Crystal record: Ti4RuAlC2 (P-6m2)

This crystal was modelled from Zr4RuAlC2 (P-6m2; itself made from Zr2AlC by substitution) by replacing Zr by Ti.

How was it computed?
r2SCAN: meta-GGA DFT, gave the structure
PBEsol: plane-wave DFT, relaxed for itself

Computing times, on virtual CPUs of a shared Intel Xeon server
Method | k-points | One run
r2SCAN | 12×12×3 | 71 s on 1 CPU
PBEsol | 12×12×3 | 44 s on 1 CPU
r2SCAN+SOC | 12×12×3 | 2.4 min on 1 CPU
HSE06 | 10×10×3 | 77 s on 4 CPUs
HSE12s | 10×10×3 | 70 s on 4 CPUs
One run is the wall time to compute the 8-atom cell from scratch, at fixed geometry with those k-points, plus any analysis of its bands, orbitals and charges, which differs between methods.

The formation energy's elemental references include diamond-cubic C. The resistivity is only the part that phonons cause in a perfect, ordered crystal, by the Boltzmann equation with harmonic phonons and no thermal expansion. In tests, half of 74 compounds measured 1.1 to 2 times r2SCAN's value, or 1.2 to 2.1 times PBEsol's, in part from their defects. A quarter measured more, carbides often several times as much, and a few about a third less than was computed. With a mean free path under about 3 nm a real metal's resistivity begins to saturate. That is left out, and may be why PBEsol puts titanium's and vanadium's about 25% high. Vanadium's is 60% high in r2SCAN, which makes its coupling too strong. The mean over directions is the inverse of the mean conductivity, and is near a polycrystal's value.

Where are the atoms?
data_Ti4RuAlC2
_symmetry_space_group_name_H-M 'P-6m2'
_symmetry_Int_Tables_number 187
_cell_length_a 3.018
_cell_length_b 3.018
_cell_length_c 13.376
_cell_angle_alpha 90
_cell_angle_beta 90
_cell_angle_gamma 120
loop_
_atom_site_label
_atom_site_fract_x
_atom_site_fract_y
_atom_site_fract_z
C1 0.3333 0.6667 0.2434
Al1 0.6667 0.3333 0.5
Ti1 0.6667 0.3333 0.1504
Ti2 0 0 0.329
Ru1 0 0 0

What is known of its stability?
At 0 K, r2SCAN finds an imaginary vibration in a supercell of 576 atoms, which may only come from too few k-points, though PBEsol finds no imaginary vibration in a supercell of 400 atoms.

What does the calculation predict?
Property | Method and value
Formation energy (eV/atom) | r2SCAN gives −0.747, PBEsol gives −0.677
Volume per atom (Å³) | r2SCAN gives 13.19, PBEsol gives 12.92
Resistivity from phonons at 300 K (mean over directions), in μΩ cm | PBEsol gives 59.3
Bulk modulus (GPa) | PBEsol gives 177

It has no band gap in r2SCAN, and the states at the Fermi level are mainly Ti d and Ru d. It has none in HSE06 or HSE12s either.